Relaxed structures: CsPbF3

In CsPbF3, every Pb atom was replaced by Ca, Sr, Cd or Sn. Each began in the structure of CsPbF3, and the atoms and the lattice relaxed within its symmetry.

CsCaF3 (Pm-3m), held on the lattice of CsPbF3, relaxed in PBEsol:
{"group": "Pm-3m", "cell": {"a": 4.815}, "sites": [["Ca", "1a", 0, 0, 0], ["Cs", "1b", 0.5, 0.5, 0.5], ["F", "3d", 0, 0, 0.5]]}
